Orthorhombic Sr2MnCu2O5 from first principles

The starting structure is that of Sr2Cu3O5 (Cmmm), with the Cu on one of its sites replaced by Mn.

VASP relaxed the atoms and the lattice in PBE+U, with PBE PAW potentials (O, Mn_pv, Cu, Sr_sv), a 520 eV cutoff, Gaussian smearing of 0.05 eV, U = 3.9 eV on Mn d and 4×4×2 k-points along the computed cell's own vectors. r2SCAN was run once at that geometry, with no U, from the same starting spins. The spins are collinear and spin–orbit coupling is left out, so no moment has an orbital part. An atom's moment is the part within a sphere round it, so the atoms' moments needn't add up to the cell's. In a test, such moments on V to Ni lay typically 0.2 to 0.4 μB from measured ordered moments. In a test, a search of spin orders like the one below ended with antiparallel spins for three in four known antiferromagnets, and with parallel ones for seven in eight ferromagnets.

Computing times, on virtual CPUs of a shared Intel Xeon server
Method | k-points | Work | Runs | Total CPU time
PBE+U (VASP) | 4×4×2 | 1 cell of 20 atoms, relaxed | 10 | 3.9 h
r2SCAN (VASP) | 4×4×2 | 1 cell of 20 atoms, fixed geometry | 1 | 66 min
A total includes any relaxation, mostly from another method's geometry, and further runs for band edges, spin states, other properties or references, whose cells and meshes can differ.

The PBE+U formation energy is against the pure elements, each relaxed by the same method but with no U on Mn. It includes the fitted corrections of Wang et al. (2021) that the Materials Project uses: −0.687 eV for each O and −1.668 eV for each Mn. In a test on known compounds, such values lay typically 0.05 eV per atom from measured enthalpies, and over 0.18 in one case of ten. It doesn't show whether the crystal is stable against other compounds.

The crystal is orthorhombic (Cmmm). Its 20-atom cell in fractional coordinates:
a, b, c = 5.354, 5.354, 10.187 Å; α, β, γ = 98.6°, 81.4°, 97.9°
O 0.8517 0.1483 0.5933
O 0.6483 0.3517 0.4067
O 0.9482 0.0518 0.2074
O 0.5518 0.4482 0.7926
O 0.75 0.25 0
O 0.3517 0.6483 0.5933
O 0.1483 0.8517 0.4067
O 0.4482 0.5518 0.2074
O 0.0518 0.9482 0.7926
O 0.25 0.75 0
Mn 0 0 0
Mn 0.5 0.5 0
Cu 0.6003 0.3997 0.5988
Cu 0.8997 0.1003 0.4012
Cu 0.1003 0.8997 0.5988
Cu 0.3997 0.6003 0.4012
Sr 0.555 0.945 0.7799
Sr 0.445 0.055 0.2201
Sr 0.055 0.445 0.7799
Sr 0.945 0.555 0.2201

Spin moments in μB, in the same order of atoms:
PBE+U: −0.03 0.03 −0.03 0.03 0.00 0.03 −0.03 0.03 −0.03 0.00 4.36 −4.36 0.27 −0.27 −0.27 0.27 0.00 0.00 0.00 0.00
r2SCAN: −0.04 0.04 −0.02 0.02 0.00 0.04 −0.04 0.02 −0.02 0.00 4.16 −4.16 0.41 −0.41 −0.41 0.41 0.00 0.00 0.00 0.00

Property | Method and value
Net spin moment of the 20-atom cell | PBE+U gives 0.00 μB, r2SCAN gives 0.00 μB
Formation energy | PBE+U gives −1.992 eV/atom
Volume | PBE+U gives 14.17 Å³ per atom

In PBE+U the state given has antiparallel spins that cancel, and a gap at the computed k-points. Its spins started with sizes of 5 μB on Mn. The cell was doubled to hold this order. The crystal was first relaxed from a start with parallel spins, and two other patterns of signs were then tried at that geometry. The lower lay 26 meV per atom of Mn below the first state, so it was relaxed in its turn and is the one given. The first had parallel spins, with a net moment of 9.99 μB for this cell. An order that wasn't tried may lie lower. The relaxation kept the symmetry of the atoms and their starting spins. Any distortions of under 0.02 Å were then averaged out.